Relaxed structures: Sc2GaAlN4

In Sc2GaAlN4, one Al atom in 4 was replaced by B, Si or Zn. All runs used one cell of 32 atoms, in which the atoms and the lattice relaxed.

Sc2GaAlN4 (Cm), relaxed in r2SCAN:
{"group": "Cm", "cell": {"a": 11.308, "b": 3.364, "c": 6.049, "beta": 121.7}, "sites": [["Al", "2a", 0.2504, 0.5, 0.1002], ["Ga", "2a", 0.004, 0, 0.6749], ["N", "2a", 0.1884, 0.5, 0.3287], ["N", "2a", 0.2168, 0, 0.9054], ["N", "2a", 0.4466, 0, 0.7577], ["N", "2a", 0.4541, 0.5, 0.3121], ["Sc", "2a", 0.2279, 0, 0.5503], ["Sc", "2a", 0.4719, 0, 0.1307]]}

Sc2GaAlN4 (Cm), relaxed in PBEsol:
{"group": "Cm", "cell": {"a": 11.179, "b": 3.365, "c": 6.066, "beta": 122.11}, "sites": [["Al", "2a", 0.2514, 0, 0.9021], ["Ga", "2a", 0.4979, 0.5, 0.3272], ["N", "2a", 0.0428, 0, 0.6861], ["N", "2a", 0.0519, 0.5, 0.2394], ["N", "2a", 0.2815, 0.5, 0.0944], ["N", "2a", 0.3102, 0, 0.6682], ["Sc", "2a", 0.0297, 0.5, 0.8713], ["Sc", "2a", 0.2747, 0.5, 0.4513]]}

Sc2GaAlN4 (Cm), relaxed in r2SCAN+D3(BJ)-ATM:
{"group": "Cm", "cell": {"a": 11.262, "b": 3.357, "c": 6.043, "beta": 121.8}, "sites": [["Al", "2a", 0.2497, 0, 0.8999], ["Ga", "2a", 0.4963, 0.5, 0.3252], ["N", "2a", 0.0451, 0, 0.6872], ["N", "2a", 0.0532, 0.5, 0.2421], ["N", "2a", 0.2828, 0.5, 0.0942], ["N", "2a", 0.3113, 0, 0.6711], ["Sc", "2a", 0.0286, 0.5, 0.8701], ["Sc", "2a", 0.273, 0.5, 0.4503]]}

Sc2GaAlN4 (Cm), relaxed in r2SCAN0:
{"group": "Cm", "cell": {"a": 11.228, "b": 3.355, "c": 6.032, "beta": 121.86}, "sites": [["Al", "2a", 0.2498, 0, 0.8996], ["Ga", "2a", 0.4964, 0.5, 0.3252], ["N", "2a", 0.0447, 0, 0.6864], ["N", "2a", 0.0528, 0.5, 0.2417], ["N", "2a", 0.2827, 0.5, 0.0943], ["N", "2a", 0.3113, 0, 0.6713], ["Sc", "2a", 0.0291, 0.5, 0.8703], ["Sc", "2a", 0.2731, 0.5, 0.4513]]}

B substituting for Al in Sc2GaAlN4 (Cm), 1 in 4, relaxed in r2SCAN:
32
Lattice="0 -6.8262 0 2.8065 -3.4131 -5.3518 8.2543 3.4131 4.6032" pbc="T T T"
N 2.714 -8.525 -4.093
N 2.714 -5.127 -4.093
Sc 4.581 -8.534 -3.101
Sc 4.581 -5.118 -3.101
N 6.854 -5.076 -2.058
N 6.854 -1.75 -2.058
N 4.358 -6.826 -1.993
N 4.215 -3.413 -1.852
N 1.577 -3.413 -1.773
N 1.362 -6.826 -1.695
B 2.922 -3.413 -1.453
Sc 6.226 -6.826 -1.088
Al 8.575 -5.081 -1.118
Al 8.575 -1.745 -1.118
Sc 6.205 -3.413 -0.974
Sc 0.834 -5.101 -0.658
Sc 0.834 -1.725 -0.658
Al 3.077 -6.826 -0.644
N 8.372 -3.413 -0.067
N 8.384 0 -0.133
N 2.779 -5.272 0.402
N 2.779 -1.555 0.402
Ga 10.104 0 0.81
N 5.419 0 0.87
N 5.454 -3.413 0.987
Ga 10.118 -3.413 1.012
Ga 4.51 -5.101 1.34
Ga 4.51 -1.725 1.34
Sc 7.246 0 1.829
Sc 7.342 -3.413 1.938
N 7.157 -1.659 3.017
N 7.157 1.658 3.017

B substituting for Al in Sc2GaAlN4 (Cm), 1 in 4, relaxed in PBEsol:
32
Lattice="0 -6.794 0 2.804 -3.397 -5.3381 8.1925 3.397 4.5628" pbc="T T T"
N 2.71 -8.488 -4.092
N 2.71 -5.1 -4.092
Sc 4.569 -8.504 -3.099
Sc 4.569 -5.084 -3.099
N 6.801 -5.052 -2.08
N 6.801 -1.742 -2.08
N 4.337 -6.794 -2.022
N 1.558 -3.397 -1.752
N 4.189 -3.397 -1.841
N 1.345 -6.794 -1.696
B 2.904 -3.397 -1.341
Sc 6.195 -6.794 -1.105
Al 8.535 -5.059 -1.128
Al 8.535 -1.735 -1.128
Sc 6.172 -3.397 -0.989
Al 3.069 -6.794 -0.657
Sc 0.823 -5.075 -0.661
Sc 0.823 -1.719 -0.661
N 8.315 -3.397 -0.086
N 8.319 0 -0.146
N 2.762 -5.205 0.363
N 2.762 -1.589 0.363
N 5.371 0 0.833
Ga 10.046 0 0.816
N 5.433 -3.397 0.965
Ga 10.069 -3.397 0.984
Ga 4.491 -5.068 1.32
Ga 4.491 -1.726 1.32
Sc 7.2 0 1.796
Sc 7.313 -3.397 1.904
N 7.103 -1.651 2.971
N 7.103 1.651 2.971

B substituting for Al in Sc2GaAlN4 (Cm), 1 in 4, relaxed in r2SCAN+D3(BJ)-ATM:
32
Lattice="0 -6.8052 0 2.8024 -3.4026 -5.341 8.2273 3.4026 4.586" pbc="T T T"
N 2.709 -8.499 -4.086
N 2.709 -5.111 -4.086
Sc 4.574 -8.51 -3.096
Sc 4.574 -5.1 -3.096
N 6.833 -5.06 -2.062
N 6.833 -1.745 -2.062
N 4.345 -6.805 -1.995
N 1.568 -3.403 -1.77
N 4.202 -3.403 -1.845
N 1.356 -6.805 -1.694
B 2.912 -3.403 -1.431
Sc 6.21 -6.805 -1.089
Al 8.552 -5.065 -1.12
Al 8.552 -1.74 -1.12
Sc 6.188 -3.403 -0.975
Sc 0.83 -5.084 -0.657
Sc 0.83 -1.721 -0.657
Al 3.068 -6.805 -0.647
N 8.347 -3.403 -0.073
N 8.358 0 -0.139
N 2.773 -5.247 0.392
N 2.773 -1.558 0.392
Ga 10.076 0 0.806
N 5.401 0 0.862
N 5.44 -3.403 0.982
Ga 10.092 -3.403 1.002
Ga 4.499 -5.084 1.332
Ga 4.499 -1.721 1.332
Sc 7.228 0 1.818
Sc 7.326 -3.403 1.927
N 7.132 -1.653 3.003
N 7.132 1.653 3.003

B substituting for Al in Sc2GaAlN4 (Cm), 1 in 4, relaxed in r2SCAN0:
32
Lattice="0 -6.8066 0 2.7978 -3.4033 -5.3343 8.2005 3.4033 4.5733" pbc="T T T"
N 2.699 -8.502 -4.082
N 2.699 -5.112 -4.082
Sc 4.563 -8.508 -3.094
Sc 4.563 -5.105 -3.094
N 6.814 -5.062 -2.063
N 6.814 -1.745 -2.063
N 4.332 -6.807 -1.992
N 4.194 -3.403 -1.855
N 1.57 -3.403 -1.769
N 1.35 -6.807 -1.695
B 2.909 -3.403 -1.462
Sc 6.197 -6.807 -1.091
Al 8.531 -5.065 -1.124
Al 8.531 -1.742 -1.124
Sc 6.177 -3.403 -0.976
Sc 0.832 -5.089 -0.654
Sc 0.832 -1.718 -0.654
Al 3.064 -6.807 -0.641
N 8.323 -3.403 -0.076
N 8.334 0 -0.14
N 2.763 -5.258 0.398
N 2.763 -1.549 0.398
Ga 10.046 0 0.793
N 5.382 0 0.855
N 5.418 -3.403 0.974
Ga 10.063 -3.403 0.997
Ga 4.484 -5.087 1.328
Ga 4.484 -1.72 1.328
Sc 7.199 0 1.814
Sc 7.299 -3.403 1.925
N 7.109 -1.653 2.995
N 7.109 1.653 2.995

Si substituting for Al in Sc2GaAlN4 (Cm), 1 in 4, spin-polarized, relaxed in r2SCAN:
32
Lattice="0 -6.6839 0 2.8592 -3.342 -5.3423 8.4369 3.342 4.61" pbc="T T T"
N 2.759 -8.353 -4.071
N 2.759 -5.014 -4.071
Sc 4.651 -8.404 -3.158
Sc 4.651 -4.964 -3.158
N 7.046 -5.01 -2.086
N 7.046 -1.674 -2.086
N 4.44 -6.684 -2.005
N 4.38 -3.342 -1.851
N 1.401 -6.684 -1.712
N 1.521 -3.342 -1.648
Sc 6.296 -6.684 -1.112
Al 8.748 -5.014 -1.09
Sc 6.348 -3.342 -1.066
Al 8.748 -1.67 -1.09
Si 3.07 -3.342 -0.751
Al 3.097 -6.684 -0.714
Sc 0.695 -5.031 -0.682
Sc 0.695 -1.653 -0.682
N 8.566 -3.342 -0.08
N 8.57 0 -0.05
N 2.975 -4.858 0.218
N 2.975 -1.826 0.218
N 5.626 -3.342 0.921
N 5.513 0 0.87
Ga 10.326 -3.342 1.009
Ga 10.321 0 1.011
Ga 4.677 -4.979 1.363
Ga 4.677 -1.705 1.363
Sc 7.489 -3.342 1.85
Sc 7.376 0 1.817
N 7.261 -1.657 3.005
N 7.261 1.657 3.005

Si substituting for Al in Sc2GaAlN4 (Cm), 1 in 4, spin-polarized, relaxed in PBEsol:
32
Lattice="0 -6.6751 0 2.8619 -3.3375 -5.3533 8.3265 3.3375 4.5563" pbc="T T T"
N 2.768 -8.348 -4.089
N 2.768 -5.002 -4.089
Sc 4.659 -8.371 -3.152
Sc 4.659 -4.979 -3.152
N 6.956 -5.002 -2.135
N 6.956 -1.673 -2.135
N 4.411 -6.675 -2.04
N 4.335 -3.338 -1.896
N 1.38 -6.675 -1.711
N 1.482 -3.338 -1.671
Sc 6.274 -6.675 -1.127
Al 8.671 -5.005 -1.138
Sc 6.302 -3.338 -1.091
Al 8.671 -1.67 -1.138
Si 3.035 -3.338 -0.77
Al 3.088 -6.675 -0.74
Sc 0.691 -5.018 -0.681
Sc 0.691 -1.657 -0.681
N 8.469 -3.338 -0.127
N 8.465 0 -0.106
N 2.917 -4.872 0.206
N 2.917 -1.803 0.206
N 5.449 0 0.827
N 5.554 -3.338 0.876
Ga 10.221 0 0.947
Ga 10.232 -3.338 0.955
Ga 4.635 -4.976 1.34
Ga 4.635 -1.699 1.34
Sc 7.422 -3.338 1.807
Sc 7.322 0 1.779
N 7.16 -1.656 2.946
N 7.16 1.656 2.946

Si substituting for Al in Sc2GaAlN4 (Cm), 1 in 4, spin-polarized, relaxed in r2SCAN+D3(BJ)-ATM:
32
Lattice="0 -6.6715 0 2.8582 -3.3358 -5.3393 8.3845 3.3358 4.581" pbc="T T T"
N 2.752 -8.338 -4.07
N 2.752 -5.005 -4.07
Sc 4.646 -8.387 -3.16
Sc 4.646 -4.957 -3.16
N 7.007 -5 -2.105
N 7.007 -1.672 -2.105
N 4.419 -6.672 -2.013
N 4.36 -3.336 -1.862
N 1.391 -6.672 -1.717
N 1.506 -3.336 -1.654
Sc 6.273 -6.672 -1.119
Al 8.708 -5.004 -1.109
Sc 6.324 -3.336 -1.073
Al 8.708 -1.667 -1.109
Si 3.055 -3.336 -0.761
Al 3.085 -6.672 -0.718
Sc 0.697 -5.024 -0.675
Sc 0.697 -1.647 -0.675
N 8.52 -3.336 -0.104
N 8.521 0 -0.075
N 2.958 -4.848 0.208
N 2.958 -1.823 0.208
N 5.597 -3.336 0.905
N 5.482 0 0.855
Ga 10.277 -3.336 0.984
Ga 10.27 0 0.984
Ga 4.656 -4.969 1.35
Ga 4.656 -1.703 1.35
Sc 7.46 -3.336 1.832
Sc 7.348 0 1.801
N 7.214 -1.654 2.981
N 7.214 1.654 2.981

Si substituting for Al in Sc2GaAlN4 (Cm), 1 in 4, spin-polarized, relaxed in r2SCAN0:
32
Lattice="0 -6.6701 0 2.8517 -3.3351 -5.3273 8.3546 3.3351 4.5649" pbc="T T T"
N 2.738 -8.335 -4.065
N 2.738 -5.006 -4.065
Sc 4.629 -8.39 -3.155
Sc 4.629 -4.95 -3.155
N 6.984 -4.998 -2.105
N 6.984 -1.672 -2.105
N 4.406 -6.67 -2.01
N 4.346 -3.335 -1.855
N 1.387 -6.67 -1.713
N 1.5 -3.335 -1.654
Sc 6.257 -6.67 -1.124
Al 8.685 -5.002 -1.11
Sc 6.308 -3.335 -1.072
Al 8.685 -1.668 -1.11
Si 3.046 -3.335 -0.761
Al 3.081 -6.67 -0.716
Sc 0.701 -5.023 -0.674
Sc 0.701 -1.647 -0.674
N 8.491 -3.335 -0.105
N 8.492 0 -0.079
N 2.948 -4.839 0.205
N 2.948 -1.831 0.205
N 5.457 0 0.846
N 5.576 -3.335 0.9
Ga 10.247 -3.335 0.979
Ga 10.238 0 0.975
Ga 4.64 -4.966 1.343
Ga 4.64 -1.704 1.343
Sc 7.431 -3.335 1.828
Sc 7.319 0 1.795
N 7.189 -1.653 2.97
N 7.189 1.653 2.97

Zn substituting for Al in Sc2GaAlN4 (Cm), 1 in 4, relaxed in r2SCAN:
32
Lattice="0 -6.7955 0 2.8633 -3.3977 -5.3893 8.2881 3.3977 4.5654" pbc="T T T"
N 2.729 -8.486 -4.163
N 2.729 -5.105 -4.163
Sc 4.634 -8.497 -3.173
Sc 4.634 -5.094 -3.173
N 6.959 -5.098 -2.136
N 4.452 -3.398 -2.112
N 6.959 -1.697 -2.136
N 4.4 -6.795 -2.012
N 1.224 -3.398 -1.835
N 1.375 -6.795 -1.746
Sc 6.296 -6.795 -1.126
Al 8.671 -5.092 -1.149
Sc 6.266 -3.398 -1.126
Al 8.671 -1.703 -1.149
Al 3.088 -6.795 -0.716
Sc 0.754 -5.088 -0.72
Zn 3.115 -3.398 -0.692
Sc 0.754 -1.707 -0.72
N 8.447 -3.398 -0.15
N 8.445 0 -0.171
N 2.842 -5.2 0.326
N 2.842 -1.595 0.326
N 5.47 0 0.845
N 5.464 -3.398 0.86
Ga 10.189 -3.398 0.935
Ga 10.203 0 0.919
Ga 4.603 -5.099 1.355
Ga 4.603 -1.696 1.355
Sc 7.359 -3.398 1.813
Sc 7.396 0 1.82
N 7.116 -1.701 2.942
N 7.116 1.701 2.942

Zn substituting for Al in Sc2GaAlN4 (Cm), 1 in 4, relaxed in PBEsol:
32
Lattice="0 -6.7941 0 2.8604 -3.397 -5.4028 8.1603 3.397 4.5132" pbc="T T T"
N 2.706 -8.484 -4.201
N 2.706 -5.104 -4.201
Ga 1.918 -6.794 -3.623
Ga 1.932 -3.397 -3.636
Sc 4.612 -8.496 -3.199
Sc 4.612 -5.092 -3.199
N 6.862 -5.094 -2.177
N 4.389 -3.397 -2.15
N 6.862 -1.7 -2.177
N 4.346 -6.794 -2.062
N 1.347 -6.794 -1.755
N 1.213 -3.397 -1.837
Sc 6.234 -6.794 -1.163
Al 8.594 -5.09 -1.179
Sc 6.199 -3.397 -1.154
Al 8.594 -1.704 -1.179
Al 3.078 -6.794 -0.716
Sc 0.759 -5.084 -0.722
Zn 3.088 -3.397 -0.701
Sc 0.759 -1.71 -0.722
N 8.33 -3.397 -0.194
N 8.329 0 -0.213
N 2.793 -5.192 0.31
N 2.793 -1.602 0.31
N 5.391 -3.397 0.82
N 5.38 0 0.786
Ga 4.555 -5.095 1.341
Ga 4.555 -1.699 1.341
Sc 7.283 -3.397 1.772
Sc 7.298 0 1.77
N 7.003 -1.699 2.879
N 7.003 1.699 2.879

Zn substituting for Al in Sc2GaAlN4 (Cm), 1 in 4, relaxed in r2SCAN+D3(BJ)-ATM:
32
Lattice="0 -6.7826 0 2.8593 -3.3913 -5.3843 8.2454 3.3913 4.5446" pbc="T T T"
N 2.719 -8.47 -4.164
N 2.719 -5.095 -4.164
Sc 4.624 -8.48 -3.174
Sc 4.624 -5.085 -3.174
N 6.927 -5.088 -2.145
N 4.429 -3.391 -2.118
N 6.927 -1.694 -2.145
N 4.379 -6.783 -2.019
N 1.223 -3.391 -1.834
N 1.367 -6.783 -1.748
Al 8.64 -5.082 -1.156
Al 8.64 -1.7 -1.156
Sc 6.273 -6.783 -1.133
Sc 6.242 -3.391 -1.131
Al 3.079 -6.783 -0.716
Sc 0.754 -5.078 -0.718
Zn 3.105 -3.391 -0.692
Sc 0.754 -1.705 -0.718
N 8.408 -3.391 -0.163
N 8.407 0 -0.184
N 2.828 -5.19 0.32
N 2.828 -1.592 0.32
N 5.436 -3.391 0.848
N 5.441 0 0.83
Ga 10.148 -3.391 0.921
Ga 10.163 0 0.906
Ga 4.584 -5.089 1.348
Ga 4.584 -1.693 1.348
Sc 7.331 -3.391 1.8
Sc 7.363 0 1.804
N 7.077 -1.698 2.923
N 7.077 1.698 2.923
